Relaxed structures: Ta2Nb2CN

In Ta2Nb2CN, every Ta atom was replaced by V, Zr or W. Each began in the structure of Ta2Nb2CN, and the atoms and the lattice relaxed within its symmetry.

Ta2Nb2CN (P3m1), relaxed in optB86b-vdW (VASP):
{"group": "P3m1", "cell": {"a": 3.124, "c": 9.781}, "sites": [["C", "1a", 0, 0, 0.503], ["N", "1a", 0, 0, 0.9962], ["Nb", "1b", "1/3", "2/3", 0.124], ["Nb", "1c", "2/3", "1/3", 0.3733], ["Ta", "1b", "1/3", "2/3", 0.6293], ["Ta", "1c", "2/3", "1/3", 0.8742]]}

Ta2Nb2CN (P3m1), relaxed in BEEF-vdW (VASP):
{"group": "P3m1", "cell": {"a": 3.129, "c": 9.817}, "sites": [["C", "1a", 0, 0, 0.5018], ["N", "1a", 0, 0, 0.9976], ["Nb", "1b", "1/3", "2/3", 0.1238], ["Nb", "1c", "2/3", "1/3", 0.3739], ["Ta", "1b", "1/3", "2/3", 0.6284], ["Ta", "1c", "2/3", "1/3", 0.8745]]}

V2Nb2CN (P3m1), relaxed in optB86b-vdW (VASP):
{"group": "P3m1", "cell": {"a": 3.022, "c": 9.374}, "sites": [["C", "1a", 0, 0, 0.5224], ["N", "1a", 0, 0, 0.9768], ["Nb", "1b", "1/3", "2/3", 0.1157], ["Nb", "1c", "2/3", "1/3", 0.3811], ["V", "1b", "1/3", "2/3", 0.6354], ["V", "1c", "2/3", "1/3", 0.8686]]}

V2Nb2CN (P3m1), relaxed in BEEF-vdW (VASP):
{"group": "P3m1", "cell": {"a": 3.028, "c": 9.403}, "sites": [["C", "1a", 0, 0, 0.5206], ["N", "1a", 0, 0, 0.9788], ["Nb", "1b", "1/3", "2/3", 0.1155], ["Nb", "1c", "2/3", "1/3", 0.3815], ["V", "1b", "1/3", "2/3", 0.6343], ["V", "1c", "2/3", "1/3", 0.8692]]}

Zr2Nb2CN (P3m1), relaxed in optB86b-vdW (VASP):
{"group": "P3m1", "cell": {"a": 3.196, "c": 10.262}, "sites": [["C", "1a", 0, 0, 0.4861], ["N", "1a", 0, 0, 0.0117], ["Nb", "1b", "1/3", "2/3", 0.1289], ["Nb", "1c", "2/3", "1/3", 0.3682], ["Zr", "1b", "1/3", "2/3", 0.6195], ["Zr", "1c", "2/3", "1/3", 0.8856]]}

Zr2Nb2CN (P3m1), relaxed in BEEF-vdW (VASP):
{"group": "P3m1", "cell": {"a": 3.204, "c": 10.301}, "sites": [["C", "1a", 0, 0, 0.4847], ["N", "1a", 0, 0, 0.0134], ["Nb", "1b", "1/3", "2/3", 0.1288], ["Nb", "1c", "2/3", "1/3", 0.3688], ["Zr", "1b", "1/3", "2/3", 0.6187], ["Zr", "1c", "2/3", "1/3", 0.8856]]}

W2Nb2CN (P3m1), relaxed in optB86b-vdW (VASP):
{"group": "P3m1", "cell": {"a": 3.105, "c": 9.462}, "sites": [["C", "1a", 0, 0, 0.5103], ["N", "1a", 0, 0, 0.9903], ["Nb", "1b", "1/3", "2/3", 0.1187], ["Nb", "1c", "2/3", "1/3", 0.3783], ["W", "1b", "1/3", "2/3", 0.6332], ["W", "1c", "2/3", "1/3", 0.8692]]}

W2Nb2CN (P3m1), relaxed in BEEF-vdW (VASP):
{"group": "P3m1", "cell": {"a": 3.11, "c": 9.504}, "sites": [["C", "1a", 0, 0, 0.5089], ["N", "1a", 0, 0, 0.9924], ["Nb", "1b", "1/3", "2/3", 0.1183], ["Nb", "1c", "2/3", "1/3", 0.3789], ["W", "1b", "1/3", "2/3", 0.6318], ["W", "1c", "2/3", "1/3", 0.8697]]}

W2Nb2CN (P3m1), relaxed in HSE06 (our DFT code):
{"group": "P3m1", "cell": {"a": 3.09, "c": 9.397}, "sites": [["C", "1a", 0, 0, 0.5096], ["N", "1a", 0, 0, 0.9914], ["Nb", "1b", "1/3", "2/3", 0.1159], ["Nb", "1c", "2/3", "1/3", 0.3797], ["W", "1b", "1/3", "2/3", 0.6322], ["W", "1c", "2/3", "1/3", 0.8713]]}

Zr2Nb2CN (P3m1), held on the lattice of Ta2Nb2CN, relaxed in optB86b-vdW (VASP):
{"group": "P3m1", "cell": {"a": 3.124, "c": 9.781}, "sites": [["C", "1a", 0, 0, 0.4887], ["N", "1a", 0, 0, 0.0096], ["Nb", "1b", "1/3", "2/3", 0.1296], ["Nb", "1c", "2/3", "1/3", 0.3669], ["Zr", "1b", "1/3", "2/3", 0.6252], ["Zr", "1c", "2/3", "1/3", 0.88]]}

Zr2Nb2CN (P3m1), held on the lattice of Ta2Nb2CN, relaxed in BEEF-vdW (VASP):
{"group": "P3m1", "cell": {"a": 3.129, "c": 9.817}, "sites": [["C", "1a", 0, 0, 0.487], ["N", "1a", 0, 0, 0.0115], ["Nb", "1b", "1/3", "2/3", 0.1295], ["Nb", "1c", "2/3", "1/3", 0.3674], ["Zr", "1b", "1/3", "2/3", 0.6243], ["Zr", "1c", "2/3", "1/3", 0.8803]]}
